Relaxed structures: HfNb2CN2

In HfNb2CN2, every Nb atom was replaced by Ta or W. Each began in the structure of HfNb2CN2, and the atoms and the lattice relaxed within its symmetry.

HfNb2CN2 (P3m1), unstable to distortion according to a learned potential, relaxed in r2SCAN (VASP):
{"group": "P3m1", "cell": {"a": 3.165, "c": 7.753}, "sites": [["C", "1a", 0, 0, 0.3289], ["Hf", "1b", "1/3", "2/3", 0.4989], ["N", "1b", "1/3", "2/3", 0.9969], ["N", "1c", "2/3", "1/3", 0.6698], ["Nb", "1a", 0, 0, 0.8405], ["Nb", "1c", "2/3", "1/3", 0.165]]}

HfNb2CN2 (P3m1), unstable to distortion according to a learned potential, relaxed in PBEsol (VASP):
{"group": "P3m1", "cell": {"a": 3.144, "c": 7.698}, "sites": [["C", "1a", 0, 0, 0.3278], ["Hf", "1b", "1/3", "2/3", 0.4996], ["N", "1b", "1/3", "2/3", 0.9973], ["N", "1c", "2/3", "1/3", 0.6714], ["Nb", "1a", 0, 0, 0.8399], ["Nb", "1c", "2/3", "1/3", 0.164]]}

HfNb2CN2 (P3m1), unstable to distortion according to a learned potential, relaxed in optB88-vdW (CP2K):
{"group": "P3m1", "cell": {"a": 3.17, "c": 7.779}, "sites": [["C", "1a", 0, 0, 0.3301], ["Hf", "1b", "1/3", "2/3", 0.4984], ["N", "1b", "1/3", "2/3", 0.9973], ["N", "1c", "2/3", "1/3", 0.6684], ["Nb", "1a", 0, 0, 0.8398], ["Nb", "1c", "2/3", "1/3", 0.166]]}

HfTa2CN2 (P3m1), unstable to distortion according to a learned potential, relaxed in r2SCAN (VASP):
{"group": "P3m1", "cell": {"a": 3.161, "c": 7.73}, "sites": [["C", "1a", 0, 0, 0.3267], ["Hf", "1b", "1/3", "2/3", 0.4978], ["N", "1b", "1/3", "2/3", 0.9962], ["N", "1c", "2/3", "1/3", 0.674], ["Ta", "1a", 0, 0, 0.8384], ["Ta", "1c", "2/3", "1/3", 0.1669]]}

HfTa2CN2 (P3m1), unstable to distortion according to a learned potential, relaxed in optB88-vdW (CP2K):
{"group": "P3m1", "cell": {"a": 3.161, "c": 7.722}, "sites": [["C", "1a", 0, 0, 0.3264], ["Hf", "1b", "1/3", "2/3", 0.4977], ["N", "1b", "1/3", "2/3", 0.9967], ["N", "1c", "2/3", "1/3", 0.6746], ["Ta", "1a", 0, 0, 0.8385], ["Ta", "1c", "2/3", "1/3", 0.1661]]}

HfW2CN2 (P3m1), unstable to distortion according to a learned potential, relaxed in PBEsol (VASP):
{"group": "P3m1", "cell": {"a": 3.057, "c": 7.864}, "sites": [["C", "1a", 0, 0, 0.3269], ["Hf", "1b", "1/3", "2/3", 0.4969], ["N", "1b", "1/3", "2/3", 0.9945], ["N", "1c", "2/3", "1/3", 0.6705], ["W", "1a", 0, 0, 0.8311], ["W", "1c", "2/3", "1/3", 0.1801]]}

HfW2CN2 (P3m1), unstable to distortion according to a learned potential, relaxed in optB88-vdW (CP2K):
{"group": "P3m1", "cell": {"a": 3.073, "c": 7.926}, "sites": [["C", "1a", 0, 0, 0.3278], ["Hf", "1b", "1/3", "2/3", 0.4956], ["N", "1b", "1/3", "2/3", 0.995], ["N", "1c", "2/3", "1/3", 0.6689], ["W", "1a", 0, 0, 0.8317], ["W", "1c", "2/3", "1/3", 0.181]]}

HfW2CN2 (P3m1), held on the lattice of HfNb2CN2, relaxed in r2SCAN (VASP):
{"group": "P3m1", "cell": {"a": 3.165, "c": 7.754}, "sites": [["C", "1a", 0, 0, 0.3251], ["Hf", "1b", "1/3", "2/3", 0.4971], ["N", "1b", "1/3", "2/3", 0.9885], ["N", "1c", "2/3", "1/3", 0.6723], ["W", "1a", 0, 0, 0.8354], ["W", "1c", "2/3", "1/3", 0.1816]]}

HfW2CN2 (P3m1), held on the lattice of HfNb2CN2, relaxed in PBEsol (VASP):
{"group": "P3m1", "cell": {"a": 3.144, "c": 7.699}, "sites": [["C", "1a", 0, 0, 0.3238], ["Hf", "1b", "1/3", "2/3", 0.4983], ["N", "1b", "1/3", "2/3", 0.9905], ["N", "1c", "2/3", "1/3", 0.6739], ["W", "1a", 0, 0, 0.8354], ["W", "1c", "2/3", "1/3", 0.178]]}

HfW2CN2 (P3m1), held on the lattice of HfNb2CN2, relaxed in optB88-vdW (CP2K):
{"group": "P3m1", "cell": {"a": 3.17, "c": 7.779}, "sites": [["C", "1a", 0, 0, 0.3251], ["Hf", "1b", "1/3", "2/3", 0.497], ["N", "1b", "1/3", "2/3", 0.9893], ["N", "1c", "2/3", "1/3", 0.6725], ["W", "1a", 0, 0, 0.8359], ["W", "1c", "2/3", "1/3", 0.1801]]}
